Relaxed structures: WNi3

Films of WNi3 were cut with (0001) or (10-10) faces. Each has the bulk's composition, and bare surfaces. The in-plane lattice was held at the bulk's, and all atoms relaxed.

The (0001) surface of WNi3 (P63/mmc), 8.4 Å film, relaxed in r2SCAN (VASP):
16
Lattice="5.0396 0 0 -2.5198 4.3645 0 0 0 19.3285" pbc="T T F"
Ni 0 1.446 6.513
Ni -1.268 3.641 6.513
Ni 1.268 3.641 6.513
W 2.52 1.455 6.57
W 0 2.91 8.522
Ni 1.271 0.734 8.635
Ni 3.769 0.734 8.635
Ni 2.52 2.897 8.635
Ni 0 1.467 10.693
Ni -1.249 3.631 10.693
Ni 1.249 3.631 10.693
W 2.52 1.455 10.807
Ni 1.252 0.723 12.815
Ni 3.787 0.723 12.815
W 0 2.91 12.759
Ni 2.52 2.918 12.815

The (0001) surface of WNi3 (P63/mmc), 8.4 Å film, relaxed in PBEsol (VASP):
16
Lattice="5.027 0 0 -2.5135 4.3535 0 0 0 19.3285" pbc="T T F"
Ni 0 1.443 6.529
Ni -1.264 3.632 6.529
Ni 1.264 3.632 6.529
W 2.513 1.451 6.581
W 0 2.902 8.53
Ni 1.268 0.732 8.64
Ni 3.759 0.732 8.64
Ni 2.513 2.889 8.64
Ni 0 1.464 10.689
Ni -1.245 3.621 10.689
Ni 1.245 3.621 10.689
W 2.513 1.451 10.799
W 0 2.902 12.747
Ni 1.25 0.722 12.8
Ni 3.777 0.722 12.8
Ni 2.513 2.91 12.8

The (10-10) surface of WNi3 (P63/mmc), 8.7 Å film, relaxed in r2SCAN (VASP):
16
Lattice="4.2383 0 0 0 5.0396 0 0 0 20.2494" pbc="T T F"
Ni 3.179 1.278 6.522
Ni 3.179 3.762 6.522
Ni 1.06 0 7.196
W 1.06 2.52 7.235
W 3.179 0 8.55
Ni 3.179 2.52 8.774
Ni 1.06 1.255 9.384
Ni 1.06 3.785 9.384
Ni 3.179 1.255 10.865
Ni 3.179 3.785 10.865
Ni 1.06 2.52 11.476
W 1.06 0 11.699
W 3.179 2.52 13.015
Ni 3.179 0 13.054
Ni 1.06 1.278 13.728
Ni 1.06 3.762 13.728

The (10-10) surface of WNi3 (P63/mmc), 8.7 Å film, relaxed in PBEsol (VASP):
16
Lattice="4.2184 0 0 0 5.027 0 0 0 20.2494" pbc="T T F"
Ni 3.164 1.276 6.534
Ni 3.164 3.751 6.534
Ni 1.055 0 7.207
W 1.055 2.513 7.237
W 3.164 0 8.564
Ni 3.164 2.513 8.772
Ni 1.055 1.252 9.387
Ni 1.055 3.775 9.387
Ni 3.164 1.252 10.862
Ni 3.164 3.775 10.862
Ni 1.055 2.513 11.477
W 1.055 0 11.686
Ni 3.164 0 13.043
W 3.164 2.513 13.012
Ni 1.055 1.276 13.716
Ni 1.055 3.751 13.716
